Nb3VP4 (P3m1)

Nb3VP4 was derived from Hf3TiP4 (P3m1) by replacing Ti by V, then replacing Hf by Nb.

Method
Structure relaxed by PBEsol in our DFT code. Relaxed separately: the hybrid HSE06 (our DFT code) and the machine-learned potential PET-OMat-S.

Computing times, on virtual CPUs of a shared AMD EPYC server
Method | k-points | One run
PBEsol (our DFT code) | 12×12×3 | 32 s on 1 CPU
r2SCAN (our DFT code) | 12×12×3 | 34 s on 1 CPU
HSE06 (our DFT code) | 10×10×3 | 59 s on 4 CPUs
HISS (our DFT code) | 10×10×3 | 67 s on 4 CPUs
RPA@r2SCAN (VASP) | n/a | not given
PET-OMat-S | n/a | under 1 s on 1 CPU
PBEsol+DMFT (w2dynamics) | 14×14×4 | not given
One run is the wall time to compute the 8-atom cell from scratch, at fixed geometry with those k-points, plus any analysis of its bands, orbitals and charges, which differs between methods. The RPA's time for a cell covers about twenty starts of its program, on the primitive cell and several k-meshes, which count as one run. DMFT's k-points and times are for primitive cells, which can have fewer atoms, and one run covers its bands and all the iterations of its loop.

A machine-learned potential finds that this structure, once disturbed, distorts and gains at least 75 meV per atom. The formation energy's elemental references include orthorhombic P. HSE06 tends to make a metal's bands too wide and its moments too large, so a GGA is often nearer to measurement. The density of states is a broadened average over interpolated bands, and can be 20% or more from the value at the Fermi level itself.

Structure
The crystal is trigonal (P3m1). Its primitive cell in JSON:
{"lattice_angstrom": [[3.4211, 0.0, 0.0], [-1.7105, 2.9628, 0.0], [0.0, 0.0, 11.98]], "species": ["P", "P", "P", "P", "V", "Nb", "Nb", "Nb"], "fractional": [[0.0, 0.0, 0.6543], [0.3333, 0.6667, 0.1325], [0.6667, 0.3333, 0.3936], [0.6667, 0.3333, 0.875], [0.3333, 0.6667, 0.7778], [0.0, 0.0, 0.9967], [0.0, 0.0, 0.2654], [0.3333, 0.6667, 0.5233]]}

Properties
Method | Formation energy (eV/atom) | Volume per atom (Å³) | Bulk modulus (GPa) | Density of states at E_F (states/eV per atom)
PBEsol | −0.844 | 15.18 | 186 | 0.61
HSE06 | −0.858 | 15.22 | 191 | 0.47
PET-OMat-S | −0.725 | 15.91 | 156 | n/a

It has no band gap in PBEsol, and the states at the Fermi level are mainly Nb d and V d. It has none in HSE06 or HISS either. r2SCAN-L in the program VASP has no result, as it failed a test of convergence. Dynamical mean-field theory (PBEsol+DMFT in w2dynamics; U = 3 eV and J = 0.48 eV on Nb d; U = 4.9 eV and J = 0.64 eV on V d; a static U of 2 eV on P p) describes the paramagnet at 600 K. Such results depend on U and J, and some true Mott insulators stay metals. The paramagnet is a Fermi liquid. It has a mass enhancement of 1.2 and no large unscreened d moment.

Stability
At 0 K, PBEsol finds no imaginary vibration at the zone centre, though PET-OMat-S finds it unstable, with imaginary vibration in a supercell of 32 atoms (down to 127i cm⁻¹). The RPA's numerical error is about 5 meV per atom in a crystal with a clear gap and 15 in one without, or at times three times that, so it doesn't resolve smaller differences. In RPA@r2SCAN (VASP), at the PBEsol geometry and so with some strain energy, this crystal's formation energy from the elements is −0.794 eV/atom.